Zr2TiNiSi4 (Pm)

Zr2TiNiSi4 was built from Zr2TiPtSi4 (Pm; itself made from TiSi by substitution) by replacing Pt by Ni.

PBE: plane-wave DFT (GPAW), gave the structure
PET-OMat-S: machine-learned potential, relaxed for itself

Computing times, on virtual CPUs of a shared server
Method | k-points | One run
PBE (GPAW) | 7×10×5 | 2.5 min on 6 CPUs
SCAN (VASP) | 7×10×5 | not given
PET-OMat-S | n/a | under 1 s on 1 CPU
One run is the wall time to compute the 8-atom cell from scratch, at fixed geometry with those k-points, plus any analysis of its bands, orbitals and charges, which differs between methods.

An atom moved by 1.1 Å as the cell relaxed, so its bonds may not be those that it was built with. The density of states is a broadened average over interpolated bands, and can be 20% or more from the value at the Fermi level itself. The properties listed below are for a state with no moment on Ni.

The crystal is monoclinic (Pm). Its primitive cell in extended XYZ format, in Å:
8
Lattice="5.0898 0 -0.4453 0 3.6987 0 -0.6278 0 6.873" pbc="T T T"
Si 4.246 1.849 3.14
Si 1.072 0 3.387
Si 1.012 0 6.386
Si 3.193 1.849 -0.117
Ti 3.211 0 1.681
Zr 3.535 0 5.02
Zr 0.615 1.849 1.232
Ni 0.964 1.849 4.98

At 0 K, PET-OMat-S finds no imaginary vibration in a supercell of 64 atoms.

Formation energy (eV/atom): PBE gives −0.636, PET-OMat-S gives −0.626
Volume per atom (Å³): PBE gives 16.04, PET-OMat-S gives 16.02
Bulk modulus (GPa): PET-OMat-S gives 132
Density of states at E_F (states/eV per atom): PBE gives 0.55

It has no band gap in PBE, and the states at the Fermi level are mainly Zr d and Ti d.